Relaxed structures: GaSb

In GaSb, a fraction x of the Sb atoms was replaced by Bi. Every composition used one cell of 8 atoms with 4 of these sites, and the atoms and the lattice relaxed.

GaSb (F-43m), relaxed in TM (VASP):
{"group": "F-43m", "cell": {"a": 6.12}, "sites": [["Ga", "4a", 0, 0, 0], ["Sb", "4c", 0.25, 0.25, 0.25]]}

GaSb (F-43m), relaxed in B1WC (VASP):
{"group": "F-43m", "cell": {"a": 6.075}, "sites": [["Ga", "4a", 0, 0, 0], ["Sb", "4c", 0.25, 0.25, 0.25]]}

Ga4BiSb3 (P-43m), relaxed in HSE06 (our DFT code):
{"group": "P-43m", "cell": {"a": 6.191}, "sites": [["Bi", "1a", 0, 0, 0], ["Ga", "4e", 0.2535, 0.2535, 0.7465], ["Sb", "3c", 0, 0.5, 0.5]]}

Ga4BiSb3 (P-43m), relaxed in optB88-vdW (CP2K):
{"group": "P-43m", "cell": {"a": 6.303}, "sites": [["Bi", "1a", 0, 0, 0], ["Ga", "4e", 0.2531, 0.2531, 0.7469], ["Sb", "3c", 0, 0.5, 0.5]]}

Ga2BiSb (P-4m2), relaxed in AM05 (VASP):
{"group": "P-4m2", "cell": {"a": 4.405, "c": 6.252}, "sites": [["Bi", "1c", 0.5, 0.5, 0.5], ["Ga", "2g", 0, 0.5, 0.2426], ["Sb", "1a", 0, 0, 0]]}

Ga2BiSb (P-4m2), relaxed in TM (VASP):
{"group": "P-4m2", "cell": {"a": 4.369, "c": 6.213}, "sites": [["Bi", "1c", 0.5, 0.5, 0.5], ["Ga", "2g", 0, 0.5, 0.2406], ["Sb", "1a", 0, 0, 0]]}

Ga2BiSb (P-4m2), relaxed in HSE06 (our DFT code):
{"group": "P-4m2", "cell": {"a": 4.413, "c": 6.255}, "sites": [["Bi", "1c", 0.5, 0.5, 0.5], ["Ga", "2g", 0, 0.5, 0.2429], ["Sb", "1a", 0, 0, 0]]}

Ga2BiSb (P-4m2), relaxed in optB88-vdW (CP2K):
{"group": "P-4m2", "cell": {"a": 4.498, "c": 6.364}, "sites": [["Bi", "1c", 0.5, 0.5, 0.5], ["Ga", "2g", 0, 0.5, 0.2423], ["Sb", "1a", 0, 0, 0]]}

Ga4Bi3Sb (P-43m), relaxed in HSE06 (our DFT code):
{"group": "P-43m", "cell": {"a": 6.299}, "sites": [["Bi", "3c", 0, 0.5, 0.5], ["Ga", "4e", 0.2464, 0.2464, 0.7536], ["Sb", "1a", 0, 0, 0]]}

Ga4Bi3Sb (P-43m), relaxed in optB88-vdW (CP2K):
{"group": "P-43m", "cell": {"a": 6.423}, "sites": [["Bi", "3c", 0, 0.5, 0.5], ["Ga", "4e", 0.2467, 0.2467, 0.7533], ["Sb", "1a", 0, 0, 0]]}

GaBi (F-43m), relaxed in AM05 (VASP):
{"group": "F-43m", "cell": {"a": 6.351}, "sites": [["Bi", "4c", 0.25, 0.25, 0.25], ["Ga", "4a", 0, 0, 0]]}

GaBi (F-43m), relaxed in TM (VASP):
{"group": "F-43m", "cell": {"a": 6.314}, "sites": [["Bi", "4c", 0.25, 0.25, 0.25], ["Ga", "4a", 0, 0, 0]]}

GaBi (F-43m), relaxed in HSE06 (our DFT code):
{"group": "F-43m", "cell": {"a": 6.354}, "sites": [["Bi", "4c", 0.25, 0.25, 0.25], ["Ga", "4a", 0, 0, 0]]}

GaBi (F-43m), relaxed in optB88-vdW (CP2K):
{"group": "F-43m", "cell": {"a": 6.483}, "sites": [["Bi", "4c", 0.25, 0.25, 0.25], ["Ga", "4a", 0, 0, 0]]}
